Relaxed structures: HfTa2C

A uniaxial stress strained HfTa2C along [100]. Positive strain is tensile. Indices refer to the conventional cell of the ordered crystal (Cmmm). The atoms and the rest of the lattice relaxed, so that the only stress is the imposed one.

HfTa2C (Cmmm), +1% uniaxial strain along [100], relaxed in r2SCAN (VASP):
{"group": "Cmmm", "cell": {"a": 4.841, "b": 8.642, "c": 3.082}, "sites": [["C", "2b", 0, 0.5, 0], ["Hf", "2a", 0, 0, 0], ["Ta", "4j", 0, 0.3284, 0.5]]}

HfTa2C (Cmmm), +1% uniaxial strain along [100], relaxed in PBEsol (GPAW):
{"group": "Cmmm", "cell": {"a": 4.794, "b": 8.628, "c": 3.056}, "sites": [["C", "2b", 0, 0.5, 0], ["Hf", "2a", 0, 0, 0], ["Ta", "4j", 0, 0.328, 0.5]]}

HfTa2C (Cmmm), +1% uniaxial strain along [100], relaxed in SG4 (VASP):
{"group": "Cmmm", "cell": {"a": 4.791, "b": 8.632, "c": 3.056}, "sites": [["C", "2b", 0, 0.5, 0], ["Hf", "2a", 0, 0, 0], ["Ta", "4j", 0, 0.3284, 0.5]]}

HfTa2C (Cmmm), +2% uniaxial strain along [100], relaxed in r2SCAN (VASP):
{"group": "Cmmm", "cell": {"a": 4.889, "b": 8.618, "c": 3.079}, "sites": [["C", "2b", 0, 0.5, 0], ["Hf", "2a", 0, 0, 0], ["Ta", "4j", 0, 0.3281, 0.5]]}

HfTa2C (Cmmm), +2% uniaxial strain along [100], relaxed in PBEsol (GPAW):
{"group": "Cmmm", "cell": {"a": 4.841, "b": 8.603, "c": 3.053}, "sites": [["C", "2b", 0, 0.5, 0], ["Hf", "2a", 0, 0, 0], ["Ta", "4j", 0, 0.3276, 0.5]]}

HfTa2C (Cmmm), +2% uniaxial strain along [100], relaxed in SG4 (VASP):
{"group": "Cmmm", "cell": {"a": 4.839, "b": 8.606, "c": 3.054}, "sites": [["C", "2b", 0, 0.5, 0], ["Hf", "2a", 0, 0, 0], ["Ta", "4j", 0, 0.328, 0.5]]}

HfTa2C (Cmmm), +3% uniaxial strain along [100], relaxed in r2SCAN (VASP):
{"group": "Cmmm", "cell": {"a": 4.937, "b": 8.595, "c": 3.076}, "sites": [["C", "2b", 0, 0.5, 0], ["Hf", "2a", 0, 0, 0], ["Ta", "4j", 0, 0.3278, 0.5]]}

HfTa2C (Cmmm), +3% uniaxial strain along [100], relaxed in PBEsol (GPAW):
{"group": "Cmmm", "cell": {"a": 4.889, "b": 8.579, "c": 3.051}, "sites": [["C", "2b", 0, 0.5, 0], ["Hf", "2a", 0, 0, 0], ["Ta", "4j", 0, 0.3273, 0.5]]}

HfTa2C (Cmmm), +3% uniaxial strain along [100], relaxed in SG4 (VASP):
{"group": "Cmmm", "cell": {"a": 4.886, "b": 8.582, "c": 3.051}, "sites": [["C", "2b", 0, 0.5, 0], ["Hf", "2a", 0, 0, 0], ["Ta", "4j", 0, 0.3277, 0.5]]}

HfTa2C (Cmmm), +3% uniaxial strain along [100], other dimensions held, relaxed in r2SCAN (VASP):
{"group": "Cmmm", "cell": {"a": 4.937, "b": 8.667, "c": 3.085}, "sites": [["C", "2b", 0, 0.5, 0], ["Hf", "2a", 0, 0, 0], ["Ta", "4j", 0, 0.3286, 0.5]]}

HfTa2C (Cmmm), +3% uniaxial strain along [100], other dimensions held, relaxed in PBEsol (GPAW):
{"group": "Cmmm", "cell": {"a": 4.889, "b": 8.655, "c": 3.059}, "sites": [["C", "2b", 0, 0.5, 0], ["Hf", "2a", 0, 0, 0], ["Ta", "4j", 0, 0.3282, 0.5]]}

HfTa2C (Cmmm), +3% uniaxial strain along [100], other dimensions held, relaxed in SG4 (VASP):
{"group": "Cmmm", "cell": {"a": 4.886, "b": 8.659, "c": 3.059}, "sites": [["C", "2b", 0, 0.5, 0], ["Hf", "2a", 0, 0, 0], ["Ta", "4j", 0, 0.3286, 0.5]]}
